Relaxed structures: VTiNbS6

A uniaxial stress strained VTiNbS6 along [010]. Positive strain is tensile. Indices refer to the conventional cell of the ordered crystal (Cm). The atoms and the rest of the lattice relaxed, so that the only stress is the imposed one.

VTiNbS6 (Cm), -0.75% uniaxial strain along [010], spin-polarized, relaxed in rev-vdW-DF2 (VASP):
{"group": "Cm", "cell": {"a": 17.049, "b": 3.253, "c": 6.23, "beta": 107.68}, "sites": [["Nb", "2a", 0.3368, 0, 0.9981], ["S", "2a", 0.0795, 0, 0.7454], ["S", "2a", 0.136, 0, 0.2543], ["S", "2a", 0.2473, 0.5, 0.7394], ["S", "2a", 0.3055, 0.5, 0.2602], ["S", "2a", 0.4208, 0, 0.7443], ["S", "2a", 0.4773, 0, 0.2544], ["Ti", "2a", 0.1627, 0.5, 0.9989], ["V", "2a", 0.0001, 0, 0.9992]]}

VTiNbS6 (Cm), -1.5% uniaxial strain along [010], spin-polarized, relaxed in rev-vdW-DF2 (VASP):
{"group": "Cm", "cell": {"a": 17.087, "b": 3.228, "c": 6.235, "beta": 107.57}, "sites": [["Nb", "2a", 0.337, 0, 0.9981], ["S", "2a", 0.0796, 0, 0.7454], ["S", "2a", 0.1357, 0, 0.2543], ["S", "2a", 0.2473, 0.5, 0.7392], ["S", "2a", 0.3052, 0.5, 0.2604], ["S", "2a", 0.4209, 0, 0.7443], ["S", "2a", 0.477, 0, 0.2544], ["Ti", "2a", 0.1629, 0.5, 0.9989], ["V", "2a", 0.0003, 0, 0.9992]]}

VTiNbS6 (Cm), -2.25% uniaxial strain along [010], spin-polarized, relaxed in rev-vdW-DF2 (VASP):
{"group": "Cm", "cell": {"a": 17.124, "b": 3.204, "c": 6.241, "beta": 107.45}, "sites": [["Nb", "2a", 0.1628, 0.5, 0.0018], ["S", "2a", 0.0232, 0.5, 0.7457], ["S", "2a", 0.079, 0.5, 0.2557], ["S", "2a", 0.1951, 0, 0.7395], ["S", "2a", 0.2526, 0, 0.2609], ["S", "2a", 0.3646, 0.5, 0.7458], ["S", "2a", 0.4202, 0.5, 0.2546], ["Ti", "2a", 0.3368, 0, 0.0011], ["V", "2a", 0.4996, 0.5, 0.0009]]}

VTiNbS6 (Cm), -2.25% uniaxial strain along [010], other dimensions held, spin-polarized, relaxed in rev-vdW-DF2 (VASP):
{"group": "Cm", "cell": {"a": 17.011, "b": 3.204, "c": 6.225, "beta": 107.79}, "sites": [["Nb", "2a", 0.163, 0.5, 0.0018], ["S", "2a", 0.0224, 0.5, 0.7443], ["S", "2a", 0.0796, 0.5, 0.2571], ["S", "2a", 0.1944, 0, 0.738], ["S", "2a", 0.2533, 0, 0.2623], ["S", "2a", 0.3637, 0.5, 0.7443], ["S", "2a", 0.4209, 0.5, 0.2561], ["Ti", "2a", 0.337, 0, 0.0012], ["V", "2a", 0.4997, 0.5, 0.0009]]}
